Orthorhombic Au2AgAl from first principles

This crystal was built from Au2AgZn (C2/m) by replacing Zn by Al.

How was it computed?
Structure relaxed by PBEsol in our DFT code. Relaxed separately: the hybrid HSE06 (our DFT code).

Computing times, on virtual CPUs of a shared Intel Xeon server
Method | k-points | One run
PBEsol (our DFT code) | 12×12×11 | 2.8 min on 1 CPU
r2SCAN+rVV10 (VASP) | 12×12×11 | not given
HSE06 (our DFT code) | 10×10×9 | 80 s on 6 CPUs
One run is the wall time to compute the 4-atom cell from scratch, at fixed geometry with those k-points, plus any analysis of its bands, orbitals and charges, which differs between methods.

A machine-learned potential finds that this structure, once disturbed, distorts and gains at least 17 meV per atom. The plasma energy is the unscreened one, from the bands' slopes on the Fermi surface, which was sampled on a fine grid of its own, and not on the k-mesh. It is not the plasmon's energy, which is shifted by transitions between bands. Among metals that have been measured, Drude fits to optical data mostly come within 10% of such values for simple and noble metals. They are up to about 40% lower for transition metals and their compounds, and lower still for strongly correlated ones. The mean over directions is a root mean square. Spin-orbit coupling can matter with Au: in tests on metals with 5d elements, it lowered the plasma energy by 5% typically and 17% at most. The product ρλ of resistivity and mean free path follows from the Fermi surface alone, which was sampled on a fine grid of its own, and not on the k-mesh. It assumes one mean free path λ for all electrons, and gives neither ρ nor λ by itself. The smaller it is, the less resistivity a thin film's or wire's surfaces add. As a guide to real films it is rough: among metals that have been measured, fits to resistivity against thickness match it for some, and are larger for most, at times tenfold. The mean over directions is a harmonic one. Spin-orbit coupling can matter with Au: in tests on W and Pt, it raised ρλ by 10 to 25%. HSE06 tends to make a metal's bands too wide and its moments too large, so a GGA is often nearer to measurement.

What does the calculation predict?
Formation energy (eV/atom): PBEsol gives −0.233, HSE06 gives −0.207
Volume per atom (Å³): PBEsol gives 16.36, HSE06 gives 16.86
Drude plasma energy (mean over directions), in eV: PBEsol gives 7.68
Resistivity times mean free path, ρλ (mean over directions), in 10⁻¹⁶ Ω m²: PBEsol gives 9.77

It has no band gap in PBEsol. It has none in HSE06 either.

What is known of its stability?
At 0 K, PBEsol finds no imaginary vibration at the zone centre.

Where are the atoms?
data_Au2AgAl
_symmetry_space_group_name_H-M 'Immm'
_symmetry_Int_Tables_number 71
_cell_length_a 3.808
_cell_length_b 4.246
_cell_length_c 8.092
_cell_angle_alpha 90
_cell_angle_beta 90
_cell_angle_gamma 90
loop_
_atom_site_label
_atom_site_fract_x
_atom_site_fract_y
_atom_site_fract_z
Al1 0 0 0.5
Ag1 0 0 0
Au1 0 0.5 0.232